Relaxed structures: B4P2BiSb

In B4P2BiSb, every B atom was replaced by Al, Ga or In. Each began in the structure of B4P2BiSb, and the atoms and the lattice relaxed within its symmetry.

B4P2BiSb (P-4m2), relaxed in AM05 (VASP):
{"group": "P-4m2", "cell": {"a": 3.458, "c": 9.964}, "sites": [["B", "2g", 0, 0.5, 0.1505], ["B", "2g", 0, 0.5, 0.64], ["Bi", "1a", 0, 0, 0], ["P", "2f", 0.5, 0.5, 0.2542], ["Sb", "1d", 0, 0, 0.5]]}

B4P2BiSb (P-4m2), relaxed in PBEsol+D3 (SIESTA):
{"group": "P-4m2", "cell": {"a": 3.465, "c": 9.969}, "sites": [["B", "2g", 0, 0.5, 0.1505], ["B", "2g", 0, 0.5, 0.6394], ["Bi", "1a", 0, 0, 0], ["P", "2f", 0.5, 0.5, 0.2544], ["Sb", "1d", 0, 0, 0.5]]}

Al4P2BiSb (P-4m2), relaxed in PBEsol (our DFT code):
{"group": "P-4m2", "cell": {"a": 4.128, "c": 11.739}, "sites": [["Al", "2g", 0, 0.5, 0.1444], ["Al", "2g", 0, 0.5, 0.637], ["Bi", "1a", 0, 0, 0], ["P", "2f", 0.5, 0.5, 0.2537], ["Sb", "1d", 0, 0, 0.5]]}

Al4P2BiSb (P-4m2), relaxed in MS0 (VASP):
{"group": "P-4m2", "cell": {"a": 4.135, "c": 11.821}, "sites": [["Al", "2g", 0, 0.5, 0.1436], ["Al", "2g", 0, 0.5, 0.6373], ["Bi", "1a", 0, 0, 0], ["P", "2f", 0.5, 0.5, 0.2531], ["Sb", "1d", 0, 0, 0.5]]}

Al4P2BiSb (P-4m2), relaxed in HSE06 (our DFT code):
{"group": "P-4m2", "cell": {"a": 4.131, "c": 11.763}, "sites": [["Al", "2g", 0, 0.5, 0.1437], ["Al", "2g", 0, 0.5, 0.6369], ["Bi", "1a", 0, 0, 0], ["P", "2f", 0.5, 0.5, 0.2534], ["Sb", "1d", 0, 0, 0.5]]}

Al4P2BiSb (P-4m2), relaxed in HISS (our DFT code):
{"group": "P-4m2", "cell": {"a": 4.116, "c": 11.719}, "sites": [["Al", "2g", 0, 0.5, 0.1434], ["Al", "2g", 0, 0.5, 0.6369], ["Bi", "1a", 0, 0, 0], ["P", "2f", 0.5, 0.5, 0.2532], ["Sb", "1d", 0, 0, 0.5]]}

Ga4P2BiSb (P-4m2), relaxed in PBEsol (our DFT code):
{"group": "P-4m2", "cell": {"a": 4.106, "c": 11.723}, "sites": [["Bi", "1a", 0, 0, 0], ["Ga", "2g", 0, 0.5, 0.1445], ["Ga", "2g", 0, 0.5, 0.6359], ["P", "2f", 0.5, 0.5, 0.2542], ["Sb", "1d", 0, 0, 0.5]]}

Ga4P2BiSb (P-4m2), relaxed in MS0 (VASP):
{"group": "P-4m2", "cell": {"a": 4.121, "c": 11.709}, "sites": [["Bi", "1a", 0, 0, 0], ["Ga", "2g", 0, 0.5, 0.1434], ["Ga", "2g", 0, 0.5, 0.6359], ["P", "2f", 0.5, 0.5, 0.2537], ["Sb", "1d", 0, 0, 0.5]]}

Ga4P2BiSb (P-4m2), relaxed in HSE06 (our DFT code):
{"group": "P-4m2", "cell": {"a": 4.122, "c": 11.773}, "sites": [["Bi", "1a", 0, 0, 0], ["Ga", "2g", 0, 0.5, 0.1435], ["Ga", "2g", 0, 0.5, 0.6357], ["P", "2f", 0.5, 0.5, 0.2539], ["Sb", "1d", 0, 0, 0.5]]}

Ga4P2BiSb (P-4m2), relaxed in HISS (our DFT code):
{"group": "P-4m2", "cell": {"a": 4.091, "c": 11.697}, "sites": [["Bi", "1a", 0, 0, 0], ["Ga", "2g", 0, 0.5, 0.1434], ["Ga", "2g", 0, 0.5, 0.6357], ["P", "2f", 0.5, 0.5, 0.2537], ["Sb", "1d", 0, 0, 0.5]]}

In4P2BiSb (P-4m2), relaxed in PBEsol (our DFT code):
{"group": "P-4m2", "cell": {"a": 4.407, "c": 12.543}, "sites": [["Bi", "1a", 0, 0, 0], ["In", "2g", 0, 0.5, 0.1434], ["In", "2g", 0, 0.5, 0.6354], ["P", "2f", 0.5, 0.5, 0.254], ["Sb", "1d", 0, 0, 0.5]]}

In4P2BiSb (P-4m2), relaxed in AM05 (VASP):
{"group": "P-4m2", "cell": {"a": 4.418, "c": 12.583}, "sites": [["Bi", "1a", 0, 0, 0], ["In", "2g", 0, 0.5, 0.1432], ["In", "2g", 0, 0.5, 0.6353], ["P", "2f", 0.5, 0.5, 0.254], ["Sb", "1d", 0, 0, 0.5]]}

In4P2BiSb (P-4m2), relaxed in MS0 (VASP):
{"group": "P-4m2", "cell": {"a": 4.43, "c": 12.57}, "sites": [["Bi", "1a", 0, 0, 0], ["In", "2g", 0, 0.5, 0.1419], ["In", "2g", 0, 0.5, 0.6348], ["P", "2f", 0.5, 0.5, 0.2536], ["Sb", "1d", 0, 0, 0.5]]}

In4P2BiSb (P-4m2), relaxed in HSE06 (our DFT code):
{"group": "P-4m2", "cell": {"a": 4.419, "c": 12.619}, "sites": [["Bi", "1a", 0, 0, 0], ["In", "2g", 0, 0.5, 0.1427], ["In", "2g", 0, 0.5, 0.6352], ["P", "2f", 0.5, 0.5, 0.2538], ["Sb", "1d", 0, 0, 0.5]]}

In4P2BiSb (P-4m2), relaxed in HISS (our DFT code):
{"group": "P-4m2", "cell": {"a": 4.388, "c": 12.5}, "sites": [["Bi", "1a", 0, 0, 0], ["In", "2g", 0, 0.5, 0.1422], ["In", "2g", 0, 0.5, 0.6351], ["P", "2f", 0.5, 0.5, 0.2536], ["Sb", "1d", 0, 0, 0.5]]}

In4P2BiSb (P-4m2), relaxed in PBEsol+D3 (SIESTA):
{"group": "P-4m2", "cell": {"a": 4.405, "c": 12.469}, "sites": [["Bi", "1a", 0, 0, 0], ["In", "2g", 0, 0.5, 0.1432], ["In", "2g", 0, 0.5, 0.6353], ["P", "2f", 0.5, 0.5, 0.2539], ["Sb", "1d", 0, 0, 0.5]]}
